Cubic Ca2WInO6 from first principles

This crystal was derived from Ba2WAlO6 (I4/mmm) by replacing Al by In, then replacing Ba by Ca.

Method
The geometry is from r2SCAN (VASP, 520 eV cutoff) under symmetry constraints. Single-point runs followed with HLE17 (VASP). Values from PBEsol (VASP) and the machine-learned potential PET-OMat-S follow a separate relaxation.

Computing times, on virtual CPUs of a shared Intel Xeon server
Method | k-points | One run
r2SCAN (VASP) | 7×7×7 | not given
r2SCAN (GPAW) | 7×7×7 | 7.4 min on 8 CPUs
PBEsol (VASP) | 7×7×7 | not given
HLE17 (VASP) | 7×7×7 | not given
SCAN (GPAW) | 7×7×7 | 14 min on 6 CPUs
PET-OMat-S | n/a | under 1 s on 1 CPU
One run is the wall time to compute the 10-atom cell from scratch, at fixed geometry with those k-points, plus any analysis of its bands, orbitals and charges, which differs between methods.

A machine-learned potential finds that this structure, once disturbed, distorts and gains at least 159 meV per atom. HLE17 is the meta-GGA TPSS with its exchange raised by a quarter and its correlation halved, for band gaps. The density of states is a broadened average over interpolated bands, and can be 20% or more from the value at the Fermi level itself. A review of the runs doubts the density of states, as the average over energy may be far from the value at the Fermi level itself, and can even change the other way.

Structure
The crystal is cubic (Fm-3m). Its primitive cell in POSCAR format:
Ca2WInO6
1.0
-2.852 2.852 4.0333
2.852 -2.852 4.0333
2.852 2.852 -4.0333
O In Ca W
6 1 2 1
Direct
0.259 0.259 0
0.741 0.741 0
0.259 0.259 0.518
0.741 0.741 0.482
0.259 0.741 0
0.741 0.259 0
0 0 0
0.75 0.25 0.5
0.25 0.75 0.5
0.5 0.5 0

Properties
Property | Method and value
Formation energy (eV/atom) | r2SCAN gives −2.429, PBEsol gives −2.265
Volume per atom (Å³) | r2SCAN gives 13.12, PBEsol gives 13.04, PET-OMat-S gives 13.65
Density of states at E_F (states/eV per atom) | r2SCAN gives 0.73, PBEsol gives 0.70, HLE17 gives 0.80
Highest phonon at Γ (cm⁻¹) | PBEsol gives 882, PET-OMat-S gives 898

It has no band gap in r2SCAN, and the states at the Fermi level are mainly W d. The hybrid HSE06 in the program VASP has no result, as it failed a test of convergence.

Stability
At 0 K, PBEsol finds it unstable, with imaginary vibration at the zone centre (down to 220i cm⁻¹).